Ir5Rh5Ni2B3 (Pmma)

The starting structure is that of Ir7Zn5B3 (Pmma), with the Ir on one of its sites replaced by Ni, and Zn replaced by Rh.

Method
VASP relaxed the atoms and the lattice in PBE, with PBE PAW potentials (B, Ni_pv, Rh_pv, Ir), a 520 eV cutoff, Gaussian smearing of 0.1 eV and 2×10×2 k-points along the computed cell's own vectors. The spins are collinear and spin–orbit coupling is left out, so no moment has an orbital part. An atom's moment is the part within a sphere round it, so the atoms' moments needn't add up to the cell's.

Computing times, on virtual CPUs of a shared server
Method | k-points | Work | Runs | Total CPU time
PBE (VASP) | 2×10×2 | 1 cell of 30 atoms, relaxed | 4 | 11 h
A total includes any relaxation, mostly from another method's geometry, and further runs for band edges, spin states, other properties or references, whose cells and meshes can differ.

The PBE formation energy is against the pure elements, each relaxed by the same method, and has no fitted corrections. In a test on known compounds, such values lay typically 0.05 eV per atom from measured enthalpies, and over 0.18 in one case of ten. It doesn't show whether the crystal is stable against other compounds.

Structure
The crystal is orthorhombic (Pmma). Its 30-atom cell in POSCAR format:
Ir5Rh5Ni2B3
1.0
11.6706 0 0
0 2.7431 0
0 0 11.4868
B Ni Rh Ir
6 4 10 10
Direct
0.25 0.5 0.977
0.75 0.5 0.023
0.3799 0.5 0.4007
0.6201 0.5 0.5993
0.1201 0.5 0.4007
0.8799 0.5 0.5993
0.4448 0 0.2819
0.5552 0 0.7181
0.0552 0 0.2819
0.9448 0 0.7181
0.25 0.5 0.2575
0.75 0.5 0.7425
0.9447 0.5 0.11
0.0553 0.5 0.89
0.5553 0.5 0.11
0.4447 0.5 0.89
0.8689 0.5 0.3373
0.1311 0.5 0.6627
0.6311 0.5 0.3373
0.3689 0.5 0.6627
0.5 0 0.5
0 0 0.5
0.25 0 0.8252
0.75 0 0.1748
0.25 0 0.4802
0.75 0 0.5198
0.3624 0 0.0785
0.6376 0 0.9215
0.1376 0 0.0785
0.8624 0 0.9215

Spin moments in μB, in the same order of atoms:
PBE: 0.00 0.00 0.00 0.00 0.00 0.00 0.00 0.00 0.00 0.00 0.00 0.00 0.00 0.00 0.00 0.00 0.00 0.00 0.00 0.00 0.00 0.00 0.00 0.00 0.00 0.00 0.00 0.00 0.00 0.00

Results
Net spin moment of the 30-atom cell: PBE gives 0.00 μB
Formation energy: PBE gives −0.059 eV/atom
Volume: PBE gives 12.26 Å³ per atom

In PBE the state given has no atom with a moment of 0.1 μB or more, and no gap or one of under 0.1 eV. Its spins started with sizes of 1.5 μB on Ni. The crystal was first relaxed from a start with parallel spins, and two other patterns of signs were then tried at that geometry. Both ended with much the same moments as the first. An order that wasn't tried may lie lower. The relaxation kept the symmetry of the atoms and their starting spins. Any distortions of under 0.02 Å were then averaged out.